Computed properties of Ag2Cu2PF (P4mm)

Ag2Cu2PF was derived from Ag2Cu2PCl (P4mm; itself made from AgCuSe by substitution) by replacing Cl by F.

How was it computed?
The DFT code relaxed the cell in LDA, with the DFT code's soft PAW datasets, plane waves to 420 eV, Gaussian smearing of 0.1 eV. A copy was also relaxed with r2SCAN.

Computing times, on virtual CPUs of a shared Intel Xeon (Granite Rapids) server
Method | k-points | One run
LDA | 9×9×6 | 79 s on 1 CPU
r2SCAN | 9×9×6 | 1.8 min on 1 CPU
One run is the wall time to compute the 6-atom cell from scratch, at fixed geometry with those k-points, plus any analysis of its bands, orbitals and charges, which differs between methods.

A machine-learned potential finds that this structure, once disturbed, distorts and gains at least 64 meV per atom. The density of states is a broadened average over interpolated bands, and can be 20% or more from the value at the Fermi level itself. The formation energy's elemental references include orthorhombic P.

Where are the atoms?
Tetragonal, P4mm (No. 99), with a = 4.126 Å, c = 5.038 Å
P 1b (1/2, 1/2, 0.817)
F 1a (0, 0, 0.229)
Cu 2c (0, 1/2, 0.978)
Ag 1a (0, 0, 0.661), 1b (1/2, 1/2, 0.341)

What does the calculation predict?
Property | Method and value
Band gap (eV) | LDA gives 0.00, r2SCAN gives 0.28
Formation energy (eV/atom) | LDA gives −0.236, r2SCAN gives −0.324
Volume per atom (Å³) | LDA gives 14.29, r2SCAN gives 15.64
Density of states at E_F (states/eV per atom) | LDA gives 0.13

It has no band gap in LDA. The machine-learned potential SevenNet-0 has no result, as it relaxes the parent to another structure.